Relaxed structures: VPd3

Biaxial strain was applied to VPd3 in the (001) plane. Positive strain is tensile. The atoms and the rest of the lattice relaxed, so that the only stress is the imposed one.

VPd3 (I4/mmm), -2.4% biaxial strain in the (001) plane, spin-polarized, relaxed in PBEsol (VASP):
{"group": "I4/mmm", "cell": {"a": 3.722, "c": 7.932}, "sites": [["Pd", "2b", 0, 0, 0.5], ["Pd", "4d", 0, 0.5, 0.25], ["V", "2a", 0, 0, 0]]}

VPd3 (I4/mmm), -1.2% biaxial strain in the (001) plane, spin-polarized, relaxed in PBEsol (VASP):
{"group": "I4/mmm", "cell": {"a": 3.768, "c": 7.815}, "sites": [["Pd", "2b", 0, 0, 0.5], ["Pd", "4d", 0, 0.5, 0.25], ["V", "2a", 0, 0, 0]]}

VPd3 (I4/mmm), +1.2% biaxial strain in the (001) plane, spin-polarized, relaxed in PBEsol (VASP):
{"group": "I4/mmm", "cell": {"a": 3.86, "c": 7.599}, "sites": [["Pd", "2b", 0, 0, 0.5], ["Pd", "4d", 0, 0.5, 0.25], ["V", "2a", 0, 0, 0]]}

VPd3 (I4/mmm), +2.4% biaxial strain in the (001) plane, spin-polarized, relaxed in PBEsol (VASP):
{"group": "I4/mmm", "cell": {"a": 3.906, "c": 7.496}, "sites": [["Pd", "2b", 0, 0, 0.5], ["Pd", "4d", 0, 0.5, 0.25], ["V", "2a", 0, 0, 0]]}

VPd3 (I4/mmm), +2.4% biaxial strain in the (001) plane, other dimensions held, spin-polarized, relaxed in PBEsol (VASP):
{"group": "I4/mmm", "cell": {"a": 3.906, "c": 7.703}, "sites": [["Pd", "2b", 0, 0, 0.5], ["Pd", "4d", 0, 0.5, 0.25], ["V", "2a", 0, 0, 0]]}
